WCu2Zn (P4/mmm)

WCu2Zn was built from WCo2Zn (P4/mmm) by replacing Co by Cu.

How was it computed?
Our DFT code relaxed the cell in PBEsol, with our DFT code's soft PAW datasets, plane waves to 420 eV, Gaussian smearing of 0.1 eV. A copy was also relaxed with the hybrid HSE06 (our DFT code), the machine-learned potential PET-OMat-S and r2SCAN-L (VASP).

Computing times, on virtual CPUs of a shared AMD EPYC server
Method | k-points | One run
PBEsol (our DFT code) | 13×13×5 | 16 s on 1 CPU
r2SCAN-L (VASP) | 13×13×5 | not given
r2SCAN (our DFT code) | 13×13×5 | 23 s on 1 CPU
HSE12 (our DFT code) | 11×11×4 | 55 s on 2 CPUs
HSE06 (our DFT code) | 11×11×4 | 53 s on 2 CPUs
RPA@r2SCAN (VASP) | n/a | not given
PET-OMat-S | n/a | under 1 s on 1 CPU
One run is the wall time to compute the 4-atom cell from scratch, at fixed geometry with those k-points, plus any analysis of its bands, orbitals and charges, which differs between methods. The RPA's time for a cell covers about twenty starts of its program, on the primitive cell and several k-meshes, which count as one run.

HSE06 tends to make a metal's bands too wide and its moments too large, so a GGA is often nearer to measurement. r2SCAN-L is an orbital-free form of r2SCAN, which takes the density's Laplacian in place of the kinetic energy density. The density of states is a broadened average over interpolated bands, and can be 20% or more from the value at the Fermi level itself.

Where are the atoms?
data_WCu2Zn
_symmetry_space_group_name_H-M 'P4/mmm'
_symmetry_Int_Tables_number 123
_cell_length_a 2.686
_cell_length_b 2.686
_cell_length_c 7.135
_cell_angle_alpha 90
_cell_angle_beta 90
_cell_angle_gamma 90
loop_
_atom_site_label
_atom_site_fract_x
_atom_site_fract_y
_atom_site_fract_z
Cu1 0.5 0.5 0.2639
Zn1 0 0 0.5
W1 0 0 0

What is known of its stability?
At 0 K, PBEsol finds no imaginary vibration at the zone centre. In PBEsol it is unstable against its elements. The RPA's numerical error is about 5 meV per atom in a crystal with a clear gap and 15 in one without, or at times three times that, so it doesn't resolve smaller differences. In RPA@r2SCAN (VASP), at the PBEsol geometry and so with some strain energy, this crystal's formation energy from the elements is 0.139 eV/atom.

What does the calculation predict?
Property | PBEsol | HSE06 | PET-OMat-S | r2SCAN-L
Formation energy (eV/atom) | 0.110 | 0.178 | 0.125 | 0.136
Volume per atom (Å³) | 12.87 | 13.30 | 13.44 | 13.30
Bulk modulus (GPa) | 188 | 166 | 154 | n/a
Density of states at E_F (states/eV per atom) | 0.37 | 0.31 | n/a | 0.36
Shear modulus (GPa) | 78 | 75 | 67 | n/a
Debye temperature from elasticity (K) | 360 | 355 | 336 | n/a
Highest phonon at Γ (cm⁻¹) | 237 | 225 | 217 | n/a

It has no band gap in PBEsol. It has none in HSE12 or HSE06 either.